Relaxed structures: NaCl

Hydrostatic pressure was applied to NaCl. The atoms and the lattice relaxed at each pressure.

NaCl (Fm-3m), at 4 GPa, relaxed in r2SCAN (VASP):
{"group": "Fm-3m", "cell": {"a": 5.392}, "sites": [["Cl", "4b", 0, 0, 0.5], ["Na", "4a", 0, 0, 0]]}

NaCl (Fm-3m), at 6 GPa, relaxed in LDA (Quantum ESPRESSO):
{"group": "Fm-3m", "cell": {"a": 5.233}, "sites": [["Cl", "4b", 0, 0, 0.5], ["Na", "4a", 0, 0, 0]]}

NaCl (Fm-3m), at 6 GPa, relaxed in r2SCAN (VASP):
{"group": "Fm-3m", "cell": {"a": 5.317}, "sites": [["Cl", "4b", 0, 0, 0.5], ["Na", "4a", 0, 0, 0]]}
